Relaxed structures: AlAs

The crystal structure of AlAs was changed from wurtzite to Pa-3, rocksalt or zinc blende. The composition was held, and the atoms and the lattice relaxed within each structure's symmetry.

AlAs (P63mc), relaxed in SCAN (VASP):
{"group": "P6_3mc", "cell": {"a": 3.999, "c": 6.584}, "sites": [["Al", "2b", "1/3", "2/3", 0.9999], ["As", "2b", "1/3", "2/3", 0.3741]]}

AlAs (Pa-3), relaxed in r2SCAN (our DFT code):
{"group": "Pa-3", "cell": {"a": 6.97}, "sites": [["Al", "8c", 0.1578, 0.6578, 0.8422], ["As", "8c", 0.1426, 0.1426, 0.1426]]}

AlAs (Pa-3), relaxed in SCAN (VASP):
{"group": "Pa-3", "cell": {"a": 6.956}, "sites": [["Al", "8c", 0.1575, 0.6575, 0.8425], ["As", "8c", 0.1426, 0.1426, 0.1426]]}

AlAs (Fm-3m), relaxed in SCAN (VASP):
{"group": "Fm-3m", "cell": {"a": 5.251}, "sites": [["Al", "4a", 0, 0, 0], ["As", "4b", 0, 0, 0.5]]}
